Relaxed structures: Pd4Cu3Al2

Films of Pd4Cu3Al2 were cut with (10-10), (11-20) or (10-11) faces. Each has the bulk's composition, and bare surfaces. Indices refer to the conventional cell of the ordered crystal (P-3m1). The in-plane lattice was held at the bulk's, and all atoms relaxed.

Pd4Cu3Al2 (P-3m1), relaxed in PBEsol:
{"group": "P-3m1", "cell": {"a": 4.179, "c": 7.857}, "sites": [["Al", "2d", "1/3", "2/3", 0.7784], ["Cu", "1a", 0, 0, 0], ["Cu", "2d", "1/3", "2/3", 0.4602], ["Pd", "2c", 0, 0, 0.3248], ["Pd", "2d", "1/3", "2/3", 0.1112]]}

The (10-10) surface of Pd4Cu3Al2 (P-3m1), 10.9 Å film, relaxed in r2SCAN:
27
Lattice="4.1957 0 0 0 7.8939 0 0 0 22.6512" pbc="T T F"
Pd 0 0.973 6.546
Al 0 6.318 6.624
Cu 0 3.733 6.712
Cu 2.098 7.82 7.502
Pd 2.098 5.273 7.6
Pd 2.098 2.528 7.684
Al 0 1.78 8.865
Pd 0 7.043 8.945
Cu 0 4.326 9.018
Pd 2.098 0.842 10.072
Cu 2.098 3.592 10.124
Al 2.098 6.11 10.101
Cu 0 0 11.326
Pd 0 2.539 11.275
Pd 0 5.355 11.377
Al 2.098 1.784 12.55
Cu 2.098 4.302 12.528
Pd 2.098 7.052 12.58
Cu 0 3.568 13.633
Pd 0 0.851 13.707
Al 0 6.114 13.786
Pd 2.098 5.366 14.967
Cu 2.098 0.074 15.149
Pd 2.098 2.621 15.051
Cu 0 4.161 15.939
Al 0 1.576 16.027
Pd 0 6.921 16.105

The (10-10) surface of Pd4Cu3Al2 (P-3m1), 10.9 Å film, relaxed in PBEsol:
27
Lattice="4.1789 0 0 0 7.8567 0 0 0 22.6512" pbc="T T F"
Pd 0 0.981 6.573
Al 0 6.292 6.631
Cu 0 3.714 6.729
Cu 2.089 7.781 7.515
Pd 2.089 5.239 7.624
Pd 2.089 2.512 7.692
Al 0 1.769 8.882
Cu 0 4.304 9.028
Pd 0 7.008 8.953
Pd 2.089 0.836 10.076
Cu 2.089 3.576 10.125
Al 2.089 6.083 10.107
Cu 0 0 11.326
Pd 0 2.531 11.274
Pd 0 5.326 11.377
Al 2.089 1.774 12.544
Cu 2.089 4.281 12.526
Pd 2.089 7.021 12.575
Cu 0 3.553 13.623
Pd 0 0.849 13.698
Al 0 6.088 13.769
Pd 2.089 2.618 15.027
Pd 2.089 5.345 14.959
Cu 2.089 0.075 15.137
Cu 0 4.143 15.922
Al 0 1.565 16.02
Pd 0 6.876 16.079

The (11-20) surface of Pd4Cu3Al2 (P-3m1), 8.4 Å film, relaxed in r2SCAN:
36
Lattice="7.8939 0 0 0 7.2671 0 0 0 19.2686" pbc="T T F"
Pd 6.89 1.215 6.439
Cu 0 3.634 6.415
Pd 1.004 6.052 6.439
Al 1.547 1.267 6.521
Al 6.347 6 6.521
Pd 2.569 3.58 6.579
Pd 5.325 3.687 6.579
Cu 4.159 1.287 6.654
Cu 3.735 5.98 6.654
Cu 0 0 8.456
Pd 2.553 0.092 8.54
Pd 5.341 7.175 8.54
Al 6.106 2.367 8.57
Pd 0.821 2.479 8.635
Pd 7.073 4.788 8.635
Al 1.788 4.9 8.57
Cu 3.573 2.48 8.685
Cu 4.321 4.787 8.685
Cu 4.321 1.154 10.583
Pd 7.073 1.155 10.633
Pd 0.821 6.113 10.633
Cu 3.573 6.114 10.583
Al 1.788 1.267 10.698
Pd 5.341 3.542 10.728
Pd 2.553 3.725 10.728
Al 6.106 6 10.698
Cu 0 3.634 10.813
Cu 3.735 2.347 12.615
Cu 4.159 4.92 12.615
Pd 5.325 0.053 12.69
Al 6.347 2.367 12.748
Al 1.547 4.9 12.748
Pd 2.569 7.214 12.69
Pd 1.004 2.419 12.829
Pd 6.89 4.848 12.829
Cu 0 0 12.853

The (11-20) surface of Pd4Cu3Al2 (P-3m1), 8.4 Å film, relaxed in PBEsol:
36
Lattice="7.8567 0 0 0 7.2381 0 0 0 19.2686" pbc="T T F"
Cu 0 3.619 6.418
Pd 6.847 1.218 6.459
Al 1.535 1.265 6.518
Pd 1.01 6.02 6.459
Al 6.322 5.973 6.518
Pd 2.561 3.574 6.597
Pd 5.296 3.664 6.597
Cu 4.136 1.283 6.662
Cu 3.721 5.955 6.662
Cu 0 0 8.462
Pd 2.544 0.097 8.537
Pd 5.312 7.141 8.537
Al 6.078 2.356 8.585
Pd 0.818 2.471 8.636
Pd 7.039 4.767 8.636
Al 1.779 4.882 8.585
Cu 3.554 2.473 8.693
Cu 4.303 4.765 8.693
Cu 4.303 1.146 10.575
Pd 7.039 1.148 10.632
Pd 0.818 6.09 10.632
Cu 3.554 6.092 10.575
Al 1.779 1.263 10.684
Pd 5.312 3.522 10.731
Pd 2.544 3.716 10.731
Al 6.078 5.975 10.684
Cu 0 3.619 10.806
Cu 3.721 2.336 12.607
Cu 4.136 4.902 12.607
Pd 5.296 0.045 12.672
Pd 2.561 7.193 12.672
Pd 1.01 2.401 12.81
Al 6.322 2.354 12.751
Pd 6.847 4.837 12.81
Al 1.535 4.884 12.751
Cu 0 0 12.85

The (10-11) surface of Pd4Cu3Al2 (P-3m1), 9.9 Å film, relaxed in r2SCAN:
27
Lattice="4.1957 0 0 -2.0978 8.69 0 0 0 22.4966" pbc="T T F"
Pd 0 1.824 6.508
Pd 2.098 3.974 6.95
Cu 0 5.848 7.374
Al 2.098 8.228 7.598
Cu 2.098 1.477 7.82
Al 0 3.557 8.277
Cu 2.098 5.947 8.638
Pd 0 7.895 8.976
Pd 0 1.244 9.424
Pd 2.098 3.319 9.753
Pd 0 5.353 10.146
Cu 2.098 7.458 10.593
Al 2.098 0.96 10.898
Cu 0 3.043 11.248
Al 2.098 5.125 11.599
Cu 0 7.317 11.903
Pd 0 0.732 12.351
Pd 2.098 2.767 12.744
Pd 0 4.841 13.073
Pd 2.098 6.88 13.521
Cu 2.098 0.138 13.859
Al 0 2.528 14.22
Cu 2.098 4.608 14.676
Al 0 6.547 14.898
Cu 0 0.237 15.123
Pd 2.098 2.112 15.546
Pd 0 4.261 15.988

The (10-11) surface of Pd4Cu3Al2 (P-3m1), 9.9 Å film, relaxed in PBEsol:
27
Lattice="4.1789 0 0 -2.0895 8.6502 0 0 0 22.4966" pbc="T T F"
Pd 0 1.845 6.527
Pd 2.089 3.952 6.971
Cu 0 5.822 7.382
Al 2.089 8.196 7.59
Cu 2.089 1.467 7.829
Al 0 3.546 8.296
Cu 2.089 5.923 8.648
Pd 0 7.856 8.991
Pd 0 1.235 9.431
Pd 2.089 3.304 9.761
Pd 0 5.333 10.148
Cu 2.089 7.423 10.595
Al 2.089 0.956 10.897
Cu 0 3.029 11.248
Al 2.089 5.102 11.6
Cu 0 7.285 11.902
Pd 0 0.724 12.348
Pd 2.089 2.754 12.735
Pd 0 4.822 13.066
Pd 2.089 6.851 13.506
Cu 2.089 0.134 13.849
Al 0 2.511 14.2
Cu 2.089 4.591 14.667
Al 0 6.511 14.906
Cu 0 0.235 15.114
Pd 2.089 2.106 15.525
Pd 0 4.212 15.969
